Relaxed structures: V5Mo4Rh

Films of V5Mo4Rh with (110) faces were cut to different thicknesses. Each has the bulk's composition, and bare surfaces. The in-plane lattice was held at the bulk's, and all atoms relaxed.

V5Mo4Rh (P4/mmm), relaxed in PBEsol:
{"group": "P4/mmm", "cell": {"a": 3.033, "c": 15.103}, "sites": [["Mo", "2h", 0.5, 0.5, 0.1002], ["Mo", "2h", 0.5, 0.5, 0.3023], ["Rh", "1d", 0.5, 0.5, 0.5], ["V", "1a", 0, 0, 0], ["V", "2g", 0, 0, 0.2017], ["V", "2g", 0, 0, 0.3977]]}

The (110) surface of V5Mo4Rh (P4/mmm), 4.3 Å film, relaxed in r2SCAN:
20
Lattice="15.2028 0 0 0 4.3186 0 0 0 15.1445" pbc="T T F"
Mo 1.519 0 6.565
Mo 4.582 0 6.573
Rh 7.601 0 6.641
Mo 10.621 0 6.573
Mo 13.684 0 6.565
V 0 2.159 6.641
V 3.087 2.159 6.623
V 6.044 2.159 6.606
V 9.159 2.159 6.606
V 12.116 2.159 6.623
V 0 0 8.504
V 3.087 0 8.521
V 6.044 0 8.538
V 9.159 0 8.538
V 12.116 0 8.521
Rh 7.601 2.159 8.503
Mo 1.519 2.159 8.579
Mo 4.582 2.159 8.572
Mo 10.621 2.159 8.572
Mo 13.684 2.159 8.579

The (110) surface of V5Mo4Rh (P4/mmm), 4.3 Å film, relaxed in PBEsol:
20
Lattice="15.1032 0 0 0 4.2891 0 0 0 15.1445" pbc="T T F"
Mo 1.507 0 6.576
Mo 4.545 0 6.572
Rh 7.552 0 6.645
Mo 10.558 0 6.572
Mo 13.596 0 6.576
V 0 2.145 6.634
V 3.063 2.145 6.626
V 5.999 2.145 6.613
V 9.104 2.145 6.613
V 12.04 2.145 6.626
V 0 0 8.511
V 3.063 0 8.518
V 5.999 0 8.532
V 9.104 0 8.532
V 12.04 0 8.518
Rh 7.552 2.145 8.5
Mo 1.507 2.145 8.569
Mo 4.545 2.145 8.573
Mo 10.558 2.145 8.573
Mo 13.596 2.145 8.569

The (110) surface of V5Mo4Rh (P4/mmm), 6.4 Å film, relaxed in r2SCAN:
30
Lattice="15.2028 0 0 0 4.3186 0 0 0 17.2891" pbc="T T F"
Mo 1.484 0 6.467
Mo 4.53 0 6.514
Mo 10.673 0 6.514
Mo 13.719 0 6.467
V 0 2.159 6.56
V 3.025 2.159 6.577
V 6.019 2.159 6.559
V 9.183 2.159 6.559
V 12.178 2.159 6.577
Rh 7.601 0 6.728
V 0 0 8.645
V 3.067 0 8.645
V 6.035 0 8.645
V 9.168 0 8.645
V 12.136 0 8.645
Mo 1.534 2.159 8.645
Mo 4.606 2.159 8.645
Rh 7.601 2.159 8.645
Mo 10.596 2.159 8.645
Mo 13.669 2.159 8.645
Rh 7.601 0 10.561
V 0 2.159 10.729
V 3.025 2.159 10.712
V 6.019 2.159 10.73
V 9.183 2.159 10.73
V 12.178 2.159 10.712
Mo 1.484 0 10.822
Mo 4.53 0 10.775
Mo 10.673 0 10.775
Mo 13.719 0 10.822

The (110) surface of V5Mo4Rh (P4/mmm), 6.4 Å film, relaxed in PBEsol:
30
Lattice="15.1032 0 0 0 4.2891 0 0 0 17.2891" pbc="T T F"
Mo 1.474 0 6.483
Mo 4.499 0 6.522
Mo 10.604 0 6.522
Mo 13.629 0 6.483
V 0 2.145 6.576
V 3.013 2.145 6.593
V 5.976 2.145 6.571
V 9.128 2.145 6.571
V 12.091 2.145 6.593
Rh 7.552 0 6.735
V 0 0 8.645
V 3.041 0 8.645
V 5.99 0 8.645
V 9.114 0 8.645
V 12.063 0 8.645
Mo 1.521 2.145 8.645
Mo 4.569 2.145 8.645
Rh 7.552 2.145 8.645
Mo 10.534 2.145 8.645
Mo 13.582 2.145 8.645
Rh 7.552 0 10.554
V 0 2.145 10.713
V 3.013 2.145 10.697
V 5.976 2.145 10.718
V 9.128 2.145 10.718
V 12.091 2.145 10.697
Mo 1.474 0 10.806
Mo 4.499 0 10.767
Mo 10.604 0 10.767
Mo 13.629 0 10.806

The (110) surface of V5Mo4Rh (P4/mmm), 8.6 Å film, relaxed in r2SCAN:
40
Lattice="15.2028 0 0 0 4.3186 0 0 0 19.4336" pbc="T T F"
Mo 1.502 0 6.476
Mo 4.549 0 6.511
Mo 10.654 0 6.511
Mo 13.701 0 6.476
V 0 2.159 6.581
V 3.056 2.159 6.582
V 6.024 2.159 6.579
V 9.179 2.159 6.579
V 12.146 2.159 6.582
Rh 7.601 0 6.708
V 0 0 8.617
V 3.057 0 8.612
V 6.051 0 8.6
V 9.151 0 8.6
V 12.146 0 8.612
Mo 1.528 2.159 8.632
Mo 4.598 2.159 8.633
Mo 10.605 2.159 8.633
Mo 13.675 2.159 8.632
Rh 7.601 2.159 8.742
Rh 7.601 0 10.692
Mo 1.528 0 10.801
Mo 4.598 0 10.801
Mo 10.605 0 10.801
Mo 13.675 0 10.801
V 0 2.159 10.816
V 3.057 2.159 10.821
V 6.051 2.159 10.833
V 9.151 2.159 10.833
V 12.146 2.159 10.821
Rh 7.601 2.159 12.726
V 0 0 12.853
V 3.056 0 12.851
V 6.024 0 12.855
V 9.179 0 12.855
V 12.146 0 12.851
Mo 4.549 2.159 12.923
Mo 10.654 2.159 12.923
Mo 1.502 2.159 12.957
Mo 13.701 2.159 12.957

The (110) surface of V5Mo4Rh (P4/mmm), 8.6 Å film, relaxed in PBEsol:
40
Lattice="15.1032 0 0 0 4.2891 0 0 0 19.4336" pbc="T T F"
Mo 1.492 0 6.502
Mo 4.52 0 6.525
Mo 10.583 0 6.525
Mo 13.612 0 6.502
V 0 2.145 6.601
V 3.042 2.145 6.605
V 5.99 2.145 6.598
V 9.113 2.145 6.598
V 12.061 2.145 6.605
Rh 7.552 0 6.719
V 0 0 8.626
V 3.037 0 8.622
V 6.006 0 8.61
V 9.097 0 8.61
V 12.066 0 8.622
Mo 1.517 2.145 8.641
Mo 4.563 2.145 8.641
Mo 10.54 2.145 8.641
Mo 13.586 2.145 8.641
Rh 7.552 2.145 8.746
Rh 7.552 0 10.688
Mo 1.517 0 10.793
Mo 4.563 0 10.792
Mo 10.54 0 10.792
Mo 13.586 0 10.793
V 0 2.145 10.807
V 3.037 2.145 10.811
V 6.006 2.145 10.823
V 9.097 2.145 10.823
V 12.066 2.145 10.811
Rh 7.552 2.145 12.715
V 0 0 12.833
V 3.042 0 12.828
V 5.99 0 12.836
V 9.113 0 12.836
V 12.061 0 12.828
Mo 1.492 2.145 12.932
Mo 4.52 2.145 12.909
Mo 10.583 2.145 12.909
Mo 13.612 2.145 12.932
